Relaxed structures: Cu2PbGeS4

The amount of Pt in strained Cu2PbGeS4 was varied, by putting it in place of one Cu atom (site 2 of 2) in cells of 40 and 16 atoms. In each cell the atoms and the lattice normal to the strained plane relaxed.

Cu2PbGeS4 (I-4), under -1.2% of biaxial strain in the (001) plane (on the ordered crystal's own axes), relaxed in PBEsol (our DFT code):
{"group": "I-4", "cell": {"a": 5.414, "c": 11.482}, "sites": [["Cu", "2a", 0, 0, 0], ["Cu", "2c", 0, 0.5, 0.25], ["Ge", "2b", 0, 0, 0.5], ["Pb", "2d", 0, 0.5, 0.75], ["S", "8g", 0.2058, 0.7131, 0.3934]]}

Cu2PbGeS4 (I-4), under -1.2% of biaxial strain in the (001) plane (on the ordered crystal's own axes), relaxed in LDA (GPAW):
{"group": "I-4", "cell": {"a": 5.414, "c": 11.219}, "sites": [["Cu", "2a", 0, 0, 0], ["Cu", "2c", 0, 0.5, 0.25], ["Ge", "2b", 0, 0, 0.5], ["Pb", "2d", 0, 0.5, 0.75], ["S", "8g", 0.2063, 0.7121, 0.3931]]}

Pt substituting for Cu (site 2 of 2) in Cu2PbGeS4 (I-4), under -1.2% of biaxial strain in the (001) plane (on the ordered crystal's own axes), 25% Pt, relaxed in PBEsol (our DFT code):
16
Lattice="-2.7069 2.7069 5.6124 2.7069 -2.7069 5.6124 5.4139 5.4139 0" pbc="T T T"
S 1.364 1.379 1.196
S 4.05 4.035 1.196
Cu 0.368 2.685 2.723
Cu 5.046 2.729 2.723
S 4.068 1.349 4.266
S 1.346 4.064 4.266
S -0.648 1.78 4.6
S 6.062 3.634 4.6
Cu 2.707 2.707 5.583
Ge 0 0 5.787
S 1.743 1.048 6.86
S 3.671 4.366 6.86
Pb -0.078 2.122 8.63
Pb 5.492 3.292 8.63
Pt 0 0 10.692
Ge 2.707 2.707 11.188

Pt substituting for Cu (site 2 of 2) in Cu2PbGeS4 (I-4), under -1.2% of biaxial strain in the (001) plane (on the ordered crystal's own axes), 25% Pt, relaxed in LDA (GPAW):
16
Lattice="-2.7069 2.7069 5.4779 2.7069 -2.7069 5.4779 5.4139 5.4139 0" pbc="T T T"
S 1.36 1.376 1.174
S 4.053 4.038 1.174
Cu 0.363 2.689 2.655
Cu 5.05 2.725 2.655
S 4.058 1.344 4.147
S 1.356 4.07 4.147
S -0.648 1.803 4.506
S 6.062 3.611 4.506
Cu 2.707 2.707 5.441
Ge 0 0 5.643
S 1.745 1.057 6.695
S 3.669 4.357 6.695
Pb -0.085 2.118 8.42
Pb 5.498 3.296 8.42
Pt 0 0 10.452
Ge 2.707 2.707 10.915
